Cubic CaCdAl4 from first principles

CaCdAl4 was built from CaMgAl4 (F-43m) by replacing Mg by Cd.

How was it computed?
r2SCAN: meta-GGA DFT (our DFT code), gave the structure
PBEsol: plane-wave DFT (our DFT code), relaxed for itself

Computing times, on virtual CPUs of a shared AMD EPYC server
Method | k-points | One run
r2SCAN (our DFT code) | 8×8×8 | 30 s on 1 CPU
PBEsol (our DFT code) | 8×8×8 | 14 s on 1 CPU
mBEEF (VASP) | 8×8×8 | not given
revTPSS (VASP) | 8×8×8 | not given
HSE06 (our DFT code) | 7×7×7 | 39 s on 4 CPUs
One run is the wall time to compute the 6-atom cell from scratch, at fixed geometry with those k-points, plus any analysis of its bands, orbitals and charges, which differs between methods.

The plasma energy is the unscreened one, from the bands' slopes on the Fermi surface, which was sampled on a fine grid of its own, and not on the k-mesh. It is not the plasmon's energy, which is shifted by transitions between bands. Among metals that have been measured, Drude fits to optical data mostly come within 10% of such values for simple and noble metals. They are up to about 40% lower for transition metals and their compounds, and lower still for strongly correlated ones. The resistivity is only the part that phonons cause in a perfect, ordered crystal, by the Boltzmann equation with harmonic phonons and no thermal expansion. ABINIT's is scaled to our DFT code's PBEsol plasma energy. In tests, half of 74 compounds measured 1.1 to 2 times r2SCAN's value, or 1.2 to 2.1 times PBEsol's, in part from their defects. A quarter measured more, carbides often several times as much, and a few about a third less than was computed.

Where are the atoms?
The crystal is cubic (F-43m). Its primitive cell in extended XYZ format, in Å:
6
Lattice="0 3.934 3.934 3.934 0 3.934 3.934 3.934 0" pbc="T T T"
Cd 5.901 5.901 5.901
Al 4.92 2.948 4.92
Al 4.92 4.92 2.948
Al 2.948 2.948 2.948
Al 2.948 4.92 4.92
Ca 0 0 0

What does the calculation predict?
Method | Formation energy (eV/atom) | Volume per atom (Å³) | Resistivity from phonons at 300 K (mean over directions), in μΩ cm | Drude plasma energy (mean over directions), in eV
r2SCAN | −0.064 | 20.30 | 23.7 | 6.15
PBEsol | −0.072 | 20.09 | 22.2 | 5.97

It has no band gap in r2SCAN, and the states at the Fermi level are mainly Al p. It has none in HSE06 either. In ABINIT, PBEsol gives a resistivity from phonons at 300 K (mean over directions) of 24.1 μΩ cm (while in our DFT code it gives 22.2 μΩ cm).

What is known of its stability?
At 0 K, r2SCAN finds no imaginary vibration in a supercell of 48 atoms.